MgHfAg2 (Fm-3m)

MgHfAg2 was modelled from MgHfPd2 (Fm-3m) by replacing Pd by Ag.

Method
We optimised the atoms and lattice with plane-wave r2SCAN in VASP, keeping the symmetry. For comparison we relaxed it with the hybrid HSE06 (VASP).

Computing times, on virtual CPUs of a shared Intel Xeon server
Method | k-points | One run
r2SCAN (VASP) | 10×10×10 | 74 s on 1 CPU
SCAN+rVV10 (VASP) | 10×10×10 | 83 s on 1 CPU
LAK (VASP) | 10×10×10 | 2.4 min on 1 CPU
HSE06 (VASP) | 8×8×8 | 3.9 min on 16 CPUs
One run is the wall time to compute the 4-atom cell from scratch, at fixed geometry with those k-points, plus any analysis of its bands, orbitals and charges, which differs between methods. HSE06 (VASP) takes its exact exchange from every second k-point along each axis.

The thermal expansion is from quasi-harmonic theory to first order, for the perfect crystal. Against 74 measured crystals, r2SCAN's mean coefficient was typically 10% off, and one time in ten 30% or more. PBEsol's was no worse, at 9% and 21%. The phonons were computed in supercells, with k-meshes of their own and a smearing of 0.3 eV. The learned potential's expansion is only a rough guide: typically 10% off PBEsol's, and at times a third or more. A metal's electrons add a small part, which the learned potential leaves out. The heat capacity is that of harmonic phonons and any free electrons at the static lattice, with the work of expansion. Against 65 measured crystals, the heat capacity in r2SCAN or PBEsol was typically 1.5% off, and one time in ten 5% or more. HSE06 tends to make a metal's bands too wide and its moments too large, so a GGA is often nearer to measurement.

Structure
The crystal is cubic (Fm-3m). Its primitive cell in JSON:
{"lattice_angstrom": [[0.0, 3.3304, 3.3304], [3.3304, 0.0, 3.3304], [3.3304, 3.3304, 0.0]], "species": ["Mg", "Ag", "Ag", "Hf"], "fractional": [[0.0, 0.0, 0.0], [0.25, 0.25, 0.25], [0.75, 0.75, 0.75], [0.5, 0.5, 0.5]]}

Properties
Formation energy (eV/atom): r2SCAN gives −0.069, HSE06 gives −0.045
Volume per atom (Å³): r2SCAN gives 18.47, HSE06 gives 18.66
Mean linear thermal expansion coefficient at 300 K (10⁻⁶/K): r2SCAN gives 12.5
Heat capacity at constant pressure at 300 K (J/(K·mol of atoms)): r2SCAN gives 24.7

It has no band gap in r2SCAN. It has none in HSE06 either. LAK in the program VASP disagrees on the formation energy, giving 0.099 eV/atom.

Stability
At 0 K, r2SCAN finds no imaginary vibration at the zone centre.